Relaxed structures: Ag8Al

Biaxial strain was applied to Ag8Al in the (110) plane. Positive strain is tensile. Indices refer to the conventional cell of the ordered crystal (I4/mmm). On the cubic axes of the simpler crystal in which Al and Ag aren't told apart, (110) is of the type {100}. The atoms and the rest of the lattice relaxed, so that the only stress is the imposed one.

Ag8Al (I4/mmm), relaxed in HISS:
{"group": "I4/mmm", "cell": {"a": 8.716, "c": 4.122}, "sites": [["Ag", "8h", 0.1637, 0.1637, 0.5], ["Ag", "8i", 0, 0.3306, 0], ["Al", "2a", 0, 0, 0]]}

Ag8Al (I4/mmm), -3% biaxial strain in the (110) plane, relaxed in r2SCAN:
{"group": "Fmmm", "cell": {"a": 3.98, "b": 11.851, "c": 12.77}, "sites": [["Ag", "8h", 0, 0.1623, 0.5], ["Ag", "8i", 0, 0, 0.3353], ["Ag", "16m", 0, 0.1658, 0.1653], ["Al", "4a", 0, 0, 0]]}

Ag8Al (I4/mmm), -3% biaxial strain in the (110) plane, relaxed in PBEsol:
{"group": "Fmmm", "cell": {"a": 3.952, "b": 11.701, "c": 12.603}, "sites": [["Ag", "8h", 0, 0.1626, 0.5], ["Ag", "8i", 0, 0, 0.3349], ["Ag", "16m", 0, 0.166, 0.1653], ["Al", "4a", 0, 0, 0]]}

Ag8Al (I4/mmm), -3% biaxial strain in the (110) plane, relaxed in r2SCAN+SOC:
{"group": "Fmmm", "cell": {"a": 3.973, "b": 11.852, "c": 12.77}, "sites": [["Ag", "8h", 0, 0.1624, 0.5], ["Ag", "8i", 0, 0, 0.3353], ["Ag", "16m", 0, 0.1658, 0.1653], ["Al", "4a", 0, 0, 0]]}

Ag8Al (I4/mmm), -3% biaxial strain in the (110) plane, relaxed in HISS:
{"group": "Fmmm", "cell": {"a": 3.999, "b": 11.956, "c": 12.855}, "sites": [["Ag", "8h", 0, 0.1623, 0.5], ["Ag", "8i", 0, 0, 0.3354], ["Ag", "16m", 0, 0.1657, 0.1653], ["Al", "4a", 0, 0, 0]]}

Ag8Al (I4/mmm), -3% biaxial strain in the (110) plane, relaxed in HSE06:
{"group": "Fmmm", "cell": {"a": 3.999, "b": 11.954, "c": 12.856}, "sites": [["Ag", "8h", 0, 0.1621, 0.5], ["Ag", "8i", 0, 0, 0.3353], ["Ag", "16m", 0, 0.1658, 0.1653], ["Al", "4a", 0, 0, 0]]}

Ag8Al (I4/mmm), -1.5% biaxial strain in the (110) plane, relaxed in r2SCAN:
{"group": "Fmmm", "cell": {"a": 4.041, "b": 12.035, "c": 12.485}, "sites": [["Ag", "8h", 0, 0.163, 0.5], ["Ag", "8i", 0, 0, 0.3358], ["Ag", "16m", 0, 0.1656, 0.1653], ["Al", "4a", 0, 0, 0]]}

Ag8Al (I4/mmm), -1.5% biaxial strain in the (110) plane, relaxed in PBEsol:
{"group": "Fmmm", "cell": {"a": 4.013, "b": 11.882, "c": 12.34}, "sites": [["Ag", "8h", 0, 0.1632, 0.5], ["Ag", "8i", 0, 0, 0.3353], ["Ag", "16m", 0, 0.1657, 0.1654], ["Al", "4a", 0, 0, 0]]}

Ag8Al (I4/mmm), -1.5% biaxial strain in the (110) plane, relaxed in r2SCAN+SOC:
{"group": "Fmmm", "cell": {"a": 4.034, "b": 12.035, "c": 12.482}, "sites": [["Ag", "8h", 0, 0.163, 0.5], ["Ag", "8i", 0, 0, 0.3357], ["Ag", "16m", 0, 0.1656, 0.1653], ["Al", "4a", 0, 0, 0]]}

Ag8Al (I4/mmm), -1.5% biaxial strain in the (110) plane, relaxed in HISS:
{"group": "Fmmm", "cell": {"a": 4.06, "b": 12.141, "c": 12.579}, "sites": [["Ag", "8h", 0, 0.1629, 0.5], ["Ag", "8i", 0, 0, 0.3359], ["Ag", "16m", 0, 0.1656, 0.1653], ["Al", "4a", 0, 0, 0]]}

Ag8Al (I4/mmm), -1.5% biaxial strain in the (110) plane, relaxed in HSE06:
{"group": "Fmmm", "cell": {"a": 4.061, "b": 12.139, "c": 12.578}, "sites": [["Ag", "8h", 0, 0.1628, 0.5], ["Ag", "8i", 0, 0, 0.3359], ["Ag", "16m", 0, 0.1656, 0.1653], ["Al", "4a", 0, 0, 0]]}

Ag8Al (I4/mmm), +1.5% biaxial strain in the (110) plane, relaxed in r2SCAN:
{"group": "Fmmm", "cell": {"a": 4.164, "b": 11.962, "c": 12.401}, "sites": [["Ag", "8h", 0, 0.1632, 0.5], ["Ag", "8i", 0, 0, 0.3354], ["Ag", "16m", 0, 0.1653, 0.165], ["Al", "4a", 0, 0, 0]]}

Ag8Al (I4/mmm), +1.5% biaxial strain in the (110) plane, relaxed in PBEsol:
{"group": "Fmmm", "cell": {"a": 4.135, "b": 11.815, "c": 12.244}, "sites": [["Ag", "8h", 0, 0.1635, 0.5], ["Ag", "8i", 0, 0, 0.3349], ["Ag", "16m", 0, 0.1655, 0.165], ["Al", "4a", 0, 0, 0]]}

Ag8Al (I4/mmm), +1.5% biaxial strain in the (110) plane, relaxed in r2SCAN+SOC:
{"group": "Fmmm", "cell": {"a": 4.157, "b": 11.961, "c": 12.402}, "sites": [["Ag", "8h", 0, 0.1632, 0.5], ["Ag", "8i", 0, 0, 0.3353], ["Ag", "16m", 0, 0.1653, 0.165], ["Al", "4a", 0, 0, 0]]}

Ag8Al (I4/mmm), +1.5% biaxial strain in the (110) plane, relaxed in HISS:
{"group": "Fmmm", "cell": {"a": 4.184, "b": 12.073, "c": 12.511}, "sites": [["Ag", "8h", 0, 0.1632, 0.5], ["Ag", "8i", 0, 0, 0.3355], ["Ag", "16m", 0, 0.1653, 0.165], ["Al", "4a", 0, 0, 0]]}

Ag8Al (I4/mmm), +1.5% biaxial strain in the (110) plane, relaxed in HSE06:
{"group": "Fmmm", "cell": {"a": 4.185, "b": 12.071, "c": 12.509}, "sites": [["Ag", "8h", 0, 0.1631, 0.5], ["Ag", "8i", 0, 0, 0.3355], ["Ag", "16m", 0, 0.1653, 0.1649], ["Al", "4a", 0, 0, 0]]}

Ag8Al (I4/mmm), +3% biaxial strain in the (110) plane, relaxed in r2SCAN:
{"group": "Fmmm", "cell": {"a": 4.226, "b": 11.642, "c": 12.584}, "sites": [["Ag", "8h", 0, 0.1624, 0.5], ["Ag", "8i", 0, 0, 0.3343], ["Ag", "16m", 0, 0.1654, 0.1646], ["Al", "4a", 0, 0, 0]]}

Ag8Al (I4/mmm), +3% biaxial strain in the (110) plane, relaxed in PBEsol:
{"group": "Fmmm", "cell": {"a": 4.196, "b": 11.497, "c": 12.425}, "sites": [["Ag", "8h", 0, 0.1626, 0.5], ["Ag", "8i", 0, 0, 0.3337], ["Ag", "16m", 0, 0.1656, 0.1645], ["Al", "4a", 0, 0, 0]]}

Ag8Al (I4/mmm), +3% biaxial strain in the (110) plane, relaxed in r2SCAN+SOC:
{"group": "Fmmm", "cell": {"a": 4.219, "b": 11.647, "c": 12.585}, "sites": [["Ag", "8h", 0, 0.1624, 0.5], ["Ag", "8i", 0, 0, 0.3343], ["Ag", "16m", 0, 0.1654, 0.1646], ["Al", "4a", 0, 0, 0]]}

Ag8Al (I4/mmm), +3% biaxial strain in the (110) plane, relaxed in HISS:
{"group": "Fmmm", "cell": {"a": 4.246, "b": 11.744, "c": 12.695}, "sites": [["Ag", "8h", 0, 0.1624, 0.5], ["Ag", "8i", 0, 0, 0.3345], ["Ag", "16m", 0, 0.1654, 0.1647], ["Al", "4a", 0, 0, 0]]}

Ag8Al (I4/mmm), +3% biaxial strain in the (110) plane, relaxed in HSE06:
{"group": "Fmmm", "cell": {"a": 4.247, "b": 11.745, "c": 12.693}, "sites": [["Ag", "8h", 0, 0.1622, 0.5], ["Ag", "8i", 0, 0, 0.3343], ["Ag", "16m", 0, 0.1654, 0.1645], ["Al", "4a", 0, 0, 0]]}

Ag8Al (I4/mmm), +3% biaxial strain in the (110) plane, other dimensions held, relaxed in r2SCAN:
{"group": "Fmmm", "cell": {"a": 4.226, "b": 12.218, "c": 12.584}, "sites": [["Ag", "8h", 0, 0.1631, 0.5], ["Ag", "8i", 0, 0, 0.3357], ["Ag", "16m", 0, 0.1652, 0.165], ["Al", "4a", 0, 0, 0]]}

Ag8Al (I4/mmm), +3% biaxial strain in the (110) plane, other dimensions held, relaxed in PBEsol:
{"group": "Fmmm", "cell": {"a": 4.196, "b": 12.063, "c": 12.425}, "sites": [["Ag", "8h", 0, 0.1635, 0.5], ["Ag", "8i", 0, 0, 0.3351], ["Ag", "16m", 0, 0.1654, 0.165], ["Al", "4a", 0, 0, 0]]}

Ag8Al (I4/mmm), +3% biaxial strain in the (110) plane, other dimensions held, relaxed in r2SCAN+SOC:
{"group": "Fmmm", "cell": {"a": 4.219, "b": 12.219, "c": 12.585}, "sites": [["Ag", "8h", 0, 0.1631, 0.5], ["Ag", "8i", 0, 0, 0.3356], ["Ag", "16m", 0, 0.1652, 0.1649], ["Al", "4a", 0, 0, 0]]}

Ag8Al (I4/mmm), +3% biaxial strain in the (110) plane, other dimensions held, relaxed in HISS:
{"group": "Fmmm", "cell": {"a": 4.246, "b": 12.326, "c": 12.695}, "sites": [["Ag", "8h", 0, 0.1631, 0.5], ["Ag", "8i", 0, 0, 0.3358], ["Ag", "16m", 0, 0.1652, 0.165], ["Al", "4a", 0, 0, 0]]}

Ag8Al (I4/mmm), +3% biaxial strain in the (110) plane, other dimensions held, relaxed in HSE06:
{"group": "Fmmm", "cell": {"a": 4.247, "b": 12.324, "c": 12.693}, "sites": [["Ag", "8h", 0, 0.163, 0.5], ["Ag", "8i", 0, 0, 0.3358], ["Ag", "16m", 0, 0.1652, 0.1649], ["Al", "4a", 0, 0, 0]]}
